Ca2ZrSnP2N2 (P2/m)

Ca2ZrSnP2N2 was built from Ca2ZrSnN4 (P2/m) by replacing 50% of the N by P in an ordered pattern.

r2SCAN: meta-GGA DFT (VASP), gave the structure
HSE06: hybrid DFT (VASP), at the r2SCAN geometry
PBEsol: plane-wave DFT (VASP), relaxed for itself

Computing times, on virtual CPUs of a shared AMD EPYC server
Method | k-points | One run
r2SCAN (VASP) | 7×12×7 | not given
r2SCAN (GPAW) | 7×12×7 | 21 min on 8 CPUs
PBEsol (VASP) | 7×12×7 | not given
revTPSS (VASP) | 7×12×7 | not given
HSE06 (VASP) | 6×12×6 | not given
One run is the wall time to compute the 8-atom cell from scratch, at fixed geometry with those k-points, plus any analysis of its bands, orbitals and charges, which differs between methods. HSE06 (VASP) takes its exact exchange from every second k-point along each axis.

A machine-learned potential finds that this structure, once disturbed, distorts and gains at least 183 meV per atom. The formation energy's elemental references include orthorhombic P. HSE06 tends to make a metal's bands too wide and its moments too large, so a GGA is often nearer to measurement. The density of states is a broadened average over interpolated bands, and can be 20% or more from the value at the Fermi level itself.

The crystal is monoclinic, P2/m (No. 10), with a = 6.510 Å, b = 3.579 Å, c = 6.619 Å, β = 110.6°. Its sites are N 2m (0.205, 0, 0.703); P 2n (0.264, 1/2, 0.270); Ca 1a (0, 0, 0), 1e (1/2, 1/2, 0); Zr 1f (0, 1/2, 1/2); Sn 1g (1/2, 0, 1/2).

Property | Method and value
Formation energy (eV/atom) | r2SCAN gives −0.745, PBEsol gives −0.661
Volume per atom (Å³) | r2SCAN gives 18.04, PBEsol gives 17.66
Density of states within 0.4 eV of E_F (states/eV per atom) | r2SCAN gives 0.18, HSE06 gives 0.06, PBEsol gives 0.22

It has no band gap in r2SCAN, and the states at the Fermi level are mainly N p and P p. It has none in HSE06 either. GAM in the program VASP disagrees on the formation energy, giving −0.165 eV/atom.

At 0 K, the machine-learned potential MACE-MPA-0 finds it unstable, with imaginary vibration at the zone centre (down to 220i cm⁻¹).